Relaxed structures: YN

In YN, one N atom in 16 was replaced by C or O. All runs used one cell of 32 atoms, in which the atoms and the lattice relaxed.

C substituting for N in YN (Fm-3m), 1 in 16, spin-polarized, relaxed in r2SCAN (VASP):
{"group": "Im-3m", "cell": {"a": 9.817}, "sites": [["C", "2a", 0, 0, 0], ["N", "6b", 0, 0, 0.5], ["N", "24h", 0, 0.251, 0.251], ["Y", "8c", 0.25, 0.25, 0.25], ["Y", "12d", 0, 0.25, 0.5], ["Y", "12e", 0, 0, 0.2525]]}

C substituting for N in YN (Fm-3m), 1 in 16, spin-polarized, relaxed in PBEsol (Quantum ESPRESSO):
{"group": "Im-3m", "cell": {"a": 9.734}, "sites": [["C", "2a", 0, 0, 0], ["N", "6b", 0, 0, 0.5], ["N", "24h", 0, 0.251, 0.251], ["Y", "8c", 0.25, 0.25, 0.25], ["Y", "12d", 0, 0.25, 0.5], ["Y", "12e", 0, 0, 0.2525]]}

O substituting for N in YN (Fm-3m), 1 in 16, relaxed in r2SCAN (VASP):
{"group": "Im-3m", "cell": {"a": 9.776}, "sites": [["N", "6b", 0, 0, 0.5], ["N", "24h", 0, 0.2488, 0.2488], ["O", "2a", 0, 0, 0], ["Y", "8c", 0.25, 0.25, 0.25], ["Y", "12d", 0, 0.25, 0.5], ["Y", "12e", 0, 0, 0.2537]]}

O substituting for N in YN (Fm-3m), 1 in 16, relaxed in PBEsol (Quantum ESPRESSO):
{"group": "Im-3m", "cell": {"a": 9.695}, "sites": [["N", "6b", 0, 0, 0.5], ["N", "24h", 0, 0.2489, 0.2489], ["O", "2a", 0, 0, 0], ["Y", "8c", 0.25, 0.25, 0.25], ["Y", "12d", 0, 0.25, 0.5], ["Y", "12e", 0, 0, 0.2534]]}
